Relaxed structures: LaZnAsO

The amount of Sb in LaZnAsO was varied, by putting it in place of one As atom in cells of 32 and 16 atoms. In each cell the atoms and the lattice relaxed.

LaZnAsO (P4/nmm), relaxed in HSE06:
{"group": "P4/nmm", "origin": 2, "cell": {"a": 4.095, "c": 9.127}, "sites": [["As", "2c", 0.25, 0.25, 0.17], ["La", "2c", 0.25, 0.25, 0.6318], ["O", "2b", 0.25, 0.75, 0.5], ["Zn", "2a", 0.25, 0.75, 0]]}

LaZnAsO (P4/nmm), relaxed in r2SCAN+D4:
{"group": "P4/nmm", "origin": 2, "cell": {"a": 4.078, "c": 9.048}, "sites": [["As", "2c", 0.25, 0.25, 0.1695], ["La", "2c", 0.25, 0.25, 0.6346], ["O", "2b", 0.25, 0.75, 0.5], ["Zn", "2a", 0.25, 0.75, 0]]}

Sb substituting for As in LaZnAsO (P4/nmm), 12.5% Sb, relaxed in HSE06:
{"group": "I4mm", "cell": {"a": 8.226, "c": 18.384}, "sites": [["As", "2a", 0, 0, 0.9143], ["As", "4b", 0, 0.5, 0.416], ["As", "8c", 0.2471, 0.2471, 0.0859], ["La", "2a", 0, 0, 0.1851], ["La", "2a", 0, 0, 0.6827], ["La", "4b", 0, 0.5, 0.1839], ["La", "8c", 0.2486, 0.2486, 0.8139], ["O", "8d", 0, 0.2491, 0.7484], ["O", "8d", 0, 0.2516, 0.2497], ["Sb", "2a", 0, 0, 0.4134], ["Zn", "8d", 0, 0.2485, 0.9992], ["Zn", "8d", 0, 0.2584, 0.504]]}

Sb substituting for As in LaZnAsO (P4/nmm), 12.5% Sb, relaxed in PBEsol:
{"group": "I4mm", "cell": {"a": 8.144, "c": 17.988}, "sites": [["As", "2a", 0, 0, 0.9128], ["As", "4b", 0, 0.5, 0.4142], ["As", "8c", 0.2468, 0.2468, 0.0874], ["La", "2a", 0, 0, 0.1836], ["La", "2a", 0, 0, 0.6801], ["La", "4b", 0, 0.5, 0.1819], ["La", "8c", 0.2481, 0.2481, 0.8157], ["O", "8d", 0, 0.2489, 0.7481], ["O", "8d", 0, 0.2517, 0.2499], ["Sb", "2a", 0, 0, 0.4129], ["Zn", "8d", 0, 0.2486, 0.9992], ["Zn", "8d", 0, 0.2593, 0.5042]]}

Sb substituting for As in LaZnAsO (P4/nmm), 12.5% Sb, relaxed in r2SCAN:
{"group": "I4mm", "cell": {"a": 8.219, "c": 18.337}, "sites": [["As", "2a", 0, 0, 0.915], ["As", "4b", 0, 0.5, 0.4165], ["As", "8c", 0.2471, 0.2471, 0.0853], ["La", "2a", 0, 0, 0.1842], ["La", "2a", 0, 0, 0.6814], ["La", "4b", 0, 0.5, 0.1829], ["La", "8c", 0.2484, 0.2484, 0.8149], ["O", "8d", 0, 0.249, 0.7483], ["O", "8d", 0, 0.2517, 0.2497], ["Sb", "2a", 0, 0, 0.4144], ["Zn", "8d", 0, 0.2486, 0.9993], ["Zn", "8d", 0, 0.2591, 0.504]]}

Sb substituting for As in LaZnAsO (P4/nmm), 12.5% Sb, relaxed in r2SCAN+D4:
{"group": "I4mm", "cell": {"a": 8.195, "c": 18.218}, "sites": [["As", "2a", 0, 0, 0.9146], ["As", "4b", 0, 0.5, 0.4161], ["As", "8c", 0.2471, 0.2471, 0.0857], ["La", "2a", 0, 0, 0.1839], ["La", "2a", 0, 0, 0.6809], ["La", "4b", 0, 0.5, 0.1825], ["La", "8c", 0.2483, 0.2483, 0.8153], ["O", "8d", 0, 0.249, 0.7483], ["O", "8d", 0, 0.2517, 0.2498], ["Sb", "2a", 0, 0, 0.4141], ["Zn", "8d", 0, 0.2486, 0.9993], ["Zn", "8d", 0, 0.2592, 0.504]]}

Sb substituting for As in LaZnAsO (P4/nmm), 25% Sb, relaxed in HSE06:
{"group": "I4mm", "cell": {"a": 5.842, "c": 18.53}, "sites": [["As", "2a", 0, 0, 0.6676], ["As", "4b", 0, 0.5, 0.3369], ["La", "2a", 0, 0, 0.4329], ["La", "2a", 0, 0, 0.9342], ["La", "4b", 0, 0.5, 0.0617], ["O", "8c", 0.2494, 0.2494, 0.498], ["Sb", "2a", 0, 0, 0.1626], ["Zn", "8c", 0.2435, 0.2435, 0.7533]]}

Sb substituting for As in LaZnAsO (P4/nmm), 25% Sb, relaxed in PBEsol:
{"group": "I4mm", "cell": {"a": 5.784, "c": 18.133}, "sites": [["As", "2a", 0, 0, 0.6655], ["As", "4b", 0, 0.5, 0.3384], ["La", "2a", 0, 0, 0.4309], ["La", "2a", 0, 0, 0.9321], ["La", "4b", 0, 0.5, 0.0634], ["O", "8c", 0.2495, 0.2495, 0.4979], ["Sb", "2a", 0, 0, 0.1621], ["Zn", "8c", 0.2425, 0.2425, 0.7535]]}

Sb substituting for As in LaZnAsO (P4/nmm), 25% Sb, relaxed in r2SCAN:
{"group": "I4mm", "cell": {"a": 5.837, "c": 18.483}, "sites": [["As", "2a", 0, 0, 0.6679], ["As", "4b", 0, 0.5, 0.3363], ["La", "2a", 0, 0, 0.4318], ["La", "2a", 0, 0, 0.9331], ["La", "4b", 0, 0.5, 0.0626], ["O", "8c", 0.2494, 0.2494, 0.498], ["Sb", "2a", 0, 0, 0.1637], ["Zn", "8c", 0.2427, 0.2427, 0.7534]]}

Sb substituting for As in LaZnAsO (P4/nmm), 25% Sb, relaxed in r2SCAN+D4:
{"group": "I4mm", "cell": {"a": 5.82, "c": 18.36}, "sites": [["As", "2a", 0, 0, 0.6673], ["As", "4b", 0, 0.5, 0.3367], ["La", "2a", 0, 0, 0.4315], ["La", "2a", 0, 0, 0.9328], ["La", "4b", 0, 0.5, 0.063], ["O", "8c", 0.2494, 0.2494, 0.498], ["Sb", "2a", 0, 0, 0.1635], ["Zn", "8c", 0.2426, 0.2426, 0.7534]]}
